Relaxed structures: SrZrNi4P4

Hydrostatic pressure was applied to SrZrNi4P4. The atoms and the lattice relaxed at each pressure.

SrZrNi4P4 (C2/m), at 3 GPa, relaxed in PBEsol:
{"group": "C2/m", "cell": {"a": 10.028, "b": 3.786, "c": 7.625, "beta": 112.15}, "sites": [["Ni", "4i", 0.2491, 0, 0.8657], ["Ni", "4i", 0.2494, 0, 0.3807], ["P", "4i", 0.1178, 0.5, 0.3175], ["P", "4i", 0.127, 0.5, 0.8069], ["Sr", "2a", 0, 0, 0], ["Zr", "2c", 0, 0, 0.5]]}

SrZrNi4P4 (C2/m), at 6 GPa, relaxed in PBEsol:
{"group": "C2/m", "cell": {"a": 9.979, "b": 3.763, "c": 7.578, "beta": 112.14}, "sites": [["Ni", "4i", 0.2493, 0, 0.3804], ["Ni", "4i", 0.2495, 0, 0.8666], ["P", "4i", 0.1175, 0.5, 0.3171], ["P", "4i", 0.1265, 0.5, 0.8067], ["Sr", "2a", 0, 0, 0], ["Zr", "2c", 0, 0, 0.5]]}

SrZrNi4P4 (C2/m), at 9 GPa, relaxed in PBEsol:
{"group": "C2/m", "cell": {"a": 9.934, "b": 3.743, "c": 7.535, "beta": 112.13}, "sites": [["Ni", "4i", 0.2492, 0, 0.3802], ["Ni", "4i", 0.2498, 0, 0.8673], ["P", "4i", 0.1172, 0.5, 0.3167], ["P", "4i", 0.126, 0.5, 0.8065], ["Sr", "2a", 0, 0, 0], ["Zr", "2c", 0, 0, 0.5]]}
